Relaxed structures: BaSiP2O8

In BaSiP2O8, one O atom in 24 (4-fold site) was replaced by S or Br. All runs used one cell of 36 atoms, in which the atoms and the lattice relaxed.

BaSiP2O8 (C2/m), relaxed in r2SCAN+rVV10:
{"group": "C2/m", "cell": {"a": 7.83, "b": 4.973, "c": 7.609, "beta": 95.16}, "sites": [["Ba", "2a", 0, 0, 0], ["O", "4i", 0.179, 0.5, 0.12], ["O", "4i", 0.2197, 0, 0.5488], ["O", "8j", 0.0194, 0.2479, 0.3332], ["P", "4i", 0.1317, 0.5, 0.3087], ["Si", "2c", 0, 0, 0.5]]}

S substituting for O (4-fold site) in BaSiP2O8 (C2/m), 1 in 24, relaxed in HSE06:
36
Lattice="-0.6228 0 7.7983 8.072 0 0.0179 4.036 7.455 0.0089" pbc="T T T"
Ba 4.089 2.651 0.04
Ba 8.125 4.804 0.049
O 5.397 0 0.992
O 1.384 2.568 0.994
O 5.42 4.887 1.003
P 4.947 0 2.434
P 4.968 4.965 2.442
P 9.004 2.49 2.451
O 8.123 1.227 2.63
O 4.077 1.263 2.643
O 4.087 6.228 2.621
O 4.05 3.735 2.68
O 8.086 3.72 2.689
O 8.113 6.192 2.652
O 6.094 0 3.428
O 2.054 2.479 3.449
O 6.09 4.976 3.458
Si -0.306 0 3.866
Si 3.731 2.493 3.896
Si 7.767 4.962 3.905
O 1.376 0 4.335
O 5.404 2.5 4.361
O 9.44 4.955 4.369
O 3.415 1.25 5.121
O 7.421 1.233 5.133
O 3.385 6.222 5.124
O 7.451 6.205 5.13
O 3.38 3.711 5.17
O 7.416 3.744 5.179
P 2.53 0 5.312
P 6.538 2.482 5.362
P 2.502 4.973 5.353
O 6.089 2.459 6.814
O 10.125 4.996 6.823
S 1.999 0 7.224
Ba 7.133 0 7.784

S substituting for O (4-fold site) in BaSiP2O8 (C2/m), 1 in 24, relaxed in PBEsol:
36
Lattice="-0.6446 0 7.6953 8.0214 0 -0.0086 4.0107 7.4837 -0.0043" pbc="T T T"
Ba 4.062 2.651 0.021
Ba 8.072 4.833 0.017
O 5.356 0 0.924
O 1.382 2.581 0.94
O 5.392 4.903 0.936
P 4.885 0 2.369
P 8.923 2.499 2.37
P 4.912 4.984 2.374
O 8.029 1.227 2.533
O 4.018 6.257 2.538
O 4.001 1.271 2.563
O 3.976 3.748 2.598
O 7.986 3.736 2.594
O 8.012 6.212 2.559
O 6.013 0 3.401
O 1.997 2.487 3.44
O 6.007 4.996 3.435
Si -0.313 0 3.814
Si 3.693 2.502 3.832
Si 7.704 4.982 3.828
O 1.387 0 4.236
O 5.388 2.51 4.24
O 9.398 4.974 4.236
O 7.396 1.233 5.072
O 3.417 1.259 5.081
O 3.382 3.724 5.12
O 7.392 3.76 5.115
O 7.428 6.225 5.077
O 3.385 6.251 5.077
P 2.517 0 5.262
P 6.498 2.492 5.283
P 2.487 4.992 5.288
O 6.023 2.47 6.738
O 10.034 5.013 6.733
S 1.961 0 7.168
Ba 7.056 0 7.641

S substituting for O (4-fold site) in BaSiP2O8 (C2/m), 1 in 24, relaxed in r2SCAN:
36
Lattice="-0.6566 0 7.7692 8.0141 0 -0.0218 4.0071 7.4744 -0.0109" pbc="T T T"
Ba 4.065 2.652 0.017
Ba 8.073 4.822 0.006
O 5.349 0 0.966
O 1.361 2.555 0.983
O 5.368 4.919 0.972
P 4.876 0 2.402
P 8.904 2.491 2.397
P 4.897 4.983 2.408
O 8.013 1.23 2.576
O 3.998 1.266 2.598
O 3.976 3.746 2.631
O 7.983 3.729 2.62
O 4.006 6.244 2.587
O 8.005 6.209 2.588
O 6.001 0 3.426
O 6.002 4.99 3.447
O 1.995 2.485 3.458
Si 7.693 4.975 3.848
Si -0.326 0 3.86
Si 3.686 2.5 3.859
O 1.373 0 4.279
O 5.373 2.507 4.277
O 9.38 4.967 4.266
O 7.374 1.235 5.095
O 3.404 1.252 5.095
O 3.369 3.724 5.138
O 7.376 3.751 5.127
O 3.367 6.239 5.106
O 7.411 6.222 5.084
P 2.513 0 5.279
P 6.486 2.491 5.305
P 2.479 4.984 5.316
O 10.02 4.998 6.743
O 6.013 2.477 6.753
S 1.954 0 7.181
Ba 7.045 0 7.721

S substituting for O (4-fold site) in BaSiP2O8 (C2/m), 1 in 24, relaxed in r2SCAN+rVV10:
36
Lattice="-0.68 0 7.708 7.9454 0 -0.0517 3.9727 7.4716 -0.0258" pbc="T T T"
Ba 4.033 2.646 0
Ba 8.006 4.826 -0.026
O 5.295 0 0.934
O 5.316 4.925 0.936
O 1.343 2.547 0.962
P 8.801 2.488 2.34
P 4.805 0 2.363
P 4.828 4.984 2.366
O 7.905 1.23 2.514
O 3.924 1.265 2.55
O 3.932 6.242 2.54
O 7.896 6.207 2.524
O 3.905 3.745 2.579
O 7.878 3.726 2.553
O 5.913 0 3.405
O 1.943 2.483 3.45
O 5.916 4.988 3.424
Si -0.337 0 3.832
Si 3.64 2.499 3.812
Si 7.613 4.973 3.787
O 1.368 0 4.213
O 5.334 2.506 4.191
O 9.307 4.965 4.165
O 7.318 1.235 5.041
O 7.359 6.219 5.031
O 3.386 1.252 5.057
O 3.352 3.724 5.094
O 7.324 3.747 5.068
O 3.345 6.237 5.067
P 2.491 0 5.234
P 6.429 2.491 5.24
P 2.456 4.981 5.266
O 5.938 2.481 6.681
O 9.911 4.99 6.655
S 1.91 0 7.125
Ba 6.95 0 7.625

Br substituting for O (4-fold site) in BaSiP2O8 (C2/m), 1 in 24, spin-polarized, relaxed in HSE06:
36
Lattice="-0.4716 0 7.8886 8.0985 0 0.18 4.0493 7.4808 0.09" pbc="T T T"
Ba 4.122 2.731 0.112
Br 2.637 0 0.22
Ba 8.171 4.75 0.202
O 1.506 2.747 1.056
O 5.555 4.733 1.146
O 5.505 0 1.153
P 5.053 0 2.591
P 5.075 4.941 2.565
O 4.198 6.225 2.634
O 8.248 1.256 2.724
P 9.124 2.539 2.655
O 4.197 1.264 2.826
O 4.134 3.741 2.852
O 8.183 3.74 2.942
O 8.246 6.217 2.916
O 2.126 2.488 3.516
O 6.224 0 3.563
O 6.175 4.992 3.606
Si -0.208 0 3.78
Si 3.795 2.494 4.038
Si 7.844 4.987 4.128
O 1.473 0 4.196
O 5.463 2.485 4.582
O 9.512 4.996 4.672
O 3.51 6.231 5.149
O 7.559 1.25 5.239
P 2.489 0 5.337
O 3.403 1.255 5.271
O 3.418 3.712 5.298
O 7.467 3.768 5.388
P 2.592 5.015 5.438
O 7.452 6.226 5.361
P 6.641 2.466 5.528
O 6.241 2.389 6.998
O 10.291 5.092 7.088
Ba 7.26 0 7.892

Br substituting for O (4-fold site) in BaSiP2O8 (C2/m), 1 in 24, spin-polarized, relaxed in PBEsol:
36
Lattice="-0.4853 0 7.7711 8.055 0 0.1609 4.0275 7.5074 0.0804" pbc="T T T"
Ba 4.106 2.718 0.105
Br 2.613 0 0.242
Ba 8.133 4.789 0.185
O 1.511 2.761 0.998
O 5.461 0 1.077
O 5.539 4.747 1.079
P 5.001 0 2.524
P 5.028 4.958 2.496
O 4.143 6.252 2.542
O 8.171 1.255 2.623
P 9.055 2.55 2.577
O 4.132 1.274 2.743
O 4.067 3.753 2.768
O 8.094 3.754 2.849
O 8.159 6.233 2.824
O 6.159 0 3.526
O 2.073 2.501 3.501
O 6.1 5.007 3.581
Si -0.205 0 3.716
Si 3.761 2.501 3.977
O 1.495 0 4.084
Si 7.788 5.007 4.058
O 5.453 2.492 4.464
O 9.48 5.015 4.545
O 3.52 6.258 5.091
O 7.547 1.25 5.172
O 3.402 1.263 5.232
O 3.425 3.724 5.248
P 2.462 0 5.292
O 7.452 3.783 5.328
O 7.43 6.244 5.312
P 6.612 2.473 5.449
P 2.585 5.035 5.369
O 6.191 2.393 6.921
O 10.218 5.115 7.002
Ba 7.207 0 7.744

Br substituting for O (4-fold site) in BaSiP2O8 (C2/m), 1 in 24, spin-polarized, relaxed in r2SCAN:
36
Lattice="-0.4944 0 7.8548 8.056 0 0.1533 4.028 7.4985 0.0766" pbc="T T T"
Ba 4.103 2.724 0.095
Br 2.614 0 0.235
Ba 8.131 4.774 0.171
O 1.495 2.749 1.044
O 5.468 0 1.131
O 5.523 4.75 1.121
P 5.023 4.955 2.536
P 5.001 0 2.567
P 9.051 2.544 2.612
O 4.142 6.241 2.596
O 8.17 1.257 2.673
O 4.138 1.267 2.79
O 4.074 3.752 2.812
O 8.102 3.746 2.889
O 8.166 6.231 2.866
O 2.078 2.495 3.523
O 6.158 0 3.56
O 6.106 5.004 3.599
Si -0.217 0 3.763
Si 3.762 2.502 4.007
O 1.477 0 4.144
Si 7.79 4.997 4.084
O 5.445 2.492 4.509
O 9.473 5.006 4.586
O 3.504 6.244 5.127
O 7.532 1.254 5.203
P 2.473 0 5.309
O 3.396 1.258 5.254
O 3.414 3.722 5.272
O 7.442 3.776 5.349
O 7.424 6.241 5.331
P 2.579 5.025 5.403
P 6.607 2.474 5.48
O 6.186 2.402 6.946
O 10.214 5.096 7.023
Ba 7.194 0 7.826

Br substituting for O (4-fold site) in BaSiP2O8 (C2/m), 1 in 24, spin-polarized, relaxed in r2SCAN+rVV10:
36
Lattice="-0.5159 0 7.7861 7.996 0 0.126 3.998 7.4939 0.063" pbc="T T T"
Ba 4.074 2.71 0.08
Ba 8.072 4.784 0.143
Br 2.583 0 0.232
O 1.479 2.741 1.019
O 5.415 0 1.093
O 5.477 4.753 1.082
P 4.94 0 2.526
P 4.962 4.953 2.49
O 4.078 6.238 2.546
O 8.076 1.256 2.609
P 8.96 2.541 2.553
O 4.074 1.267 2.74
O 8.008 3.744 2.82
O 4.01 3.75 2.757
O 8.072 6.227 2.803
O 6.083 0 3.534
O 2.031 2.494 3.509
O 6.029 5 3.572
Si -0.224 0 3.73
Si 3.721 2.5 3.96
Si 7.719 4.994 4.023
O 1.476 0 4.078
O 5.413 2.491 4.425
O 9.411 5.003 4.488
O 7.487 1.253 5.147
O 3.489 6.241 5.084
O 3.379 1.257 5.216
O 3.401 3.721 5.226
P 2.45 0 5.263
O 7.399 3.773 5.289
O 7.377 6.237 5.279
P 6.558 2.473 5.414
P 2.56 5.021 5.351
O 6.121 2.406 6.874
O 10.119 5.088 6.938
Ba 7.108 0 7.727
